Relaxed structures: Mo

Superlattices of Mo and Nb were built with (001) interfaces. Each has n planes of Mo and then n of Nb, and n was varied. Each stands free: its atoms and lattice relaxed, so the two kinds of layer share one in-plane lattice. The two pure crystals are given unstrained, in the same structure.

Mo (Im-3m), relaxed in vdW-DF2 (SIESTA):
{"group": "Im-3m", "cell": {"a": 3.227}, "sites": [["Mo", "2a", 0, 0, 0]]}

NbMo (Pm-3m), 1 + 1 superlattice, relaxed in PBEsol (our DFT code):
{"group": "Pm-3m", "cell": {"a": 3.195}, "sites": [["Mo", "1b", 0.5, 0.5, 0.5], ["Nb", "1a", 0, 0, 0]]}

NbMo (Pm-3m), 1 + 1 superlattice, relaxed in PBE (VASP):
{"group": "Pm-3m", "cell": {"a": 3.228}, "sites": [["Mo", "1b", 0.5, 0.5, 0.5], ["Nb", "1a", 0, 0, 0]]}

NbMo (Pm-3m), 1 + 1 superlattice, relaxed in r2SCAN (our DFT code):
{"group": "Pm-3m", "cell": {"a": 3.219}, "sites": [["Mo", "1b", 0.5, 0.5, 0.5], ["Nb", "1a", 0, 0, 0]]}

NbMo (Pm-3m), 1 + 1 superlattice, relaxed in vdW-DF2 (SIESTA):
{"group": "Pm-3m", "cell": {"a": 3.295}, "sites": [["Mo", "1b", 0.5, 0.5, 0.5], ["Nb", "1a", 0, 0, 0]]}

NbMo (P4/nmm), 2 + 2 superlattice, relaxed in PBEsol (our DFT code):
{"group": "P4/nmm", "origin": 2, "cell": {"a": 3.19, "c": 6.414}, "sites": [["Mo", "2c", 0.25, 0.25, 0.8805], ["Nb", "2c", 0.25, 0.25, 0.3695]]}

NbMo (P4/nmm), 2 + 2 superlattice, relaxed in vdW-DF2 (SIESTA):
{"group": "P4/nmm", "origin": 2, "cell": {"a": 3.291, "c": 6.617}, "sites": [["Mo", "2c", 0.25, 0.25, 0.8806], ["Nb", "2c", 0.25, 0.25, 0.3693]]}

NbMo (P4/mmm), 3 + 3 superlattice, relaxed in PBEsol (our DFT code):
{"group": "P4/mmm", "cell": {"a": 3.185, "c": 9.645}, "sites": [["Mo", "1a", 0, 0, 0], ["Mo", "2h", 0.5, 0.5, 0.16], ["Nb", "1d", 0.5, 0.5, 0.5], ["Nb", "2g", 0, 0, 0.3257]]}

NbMo (P4/mmm), 3 + 3 superlattice, relaxed in vdW-DF2 (SIESTA):
{"group": "P4/mmm", "cell": {"a": 3.287, "c": 9.946}, "sites": [["Mo", "1a", 0, 0, 0], ["Mo", "2h", 0.5, 0.5, 0.16], ["Nb", "1d", 0.5, 0.5, 0.5], ["Nb", "2g", 0, 0, 0.3255]]}

NbMo (P4/nmm), 4 + 4 superlattice, relaxed in PBEsol (our DFT code):
{"group": "P4/nmm", "origin": 2, "cell": {"a": 3.182, "c": 12.898}, "sites": [["Mo", "2c", 0.25, 0.25, 0.0608], ["Mo", "2c", 0.25, 0.25, 0.8209], ["Nb", "2c", 0.25, 0.25, 0.3045], ["Nb", "2c", 0.25, 0.25, 0.5645]]}

NbMo (P4/nmm), 4 + 4 superlattice, relaxed in vdW-DF2 (SIESTA):
{"group": "P4/nmm", "origin": 2, "cell": {"a": 3.284, "c": 13.301}, "sites": [["Mo", "2c", 0.25, 0.25, 0.0608], ["Mo", "2c", 0.25, 0.25, 0.8209], ["Nb", "2c", 0.25, 0.25, 0.3044], ["Nb", "2c", 0.25, 0.25, 0.5646]]}
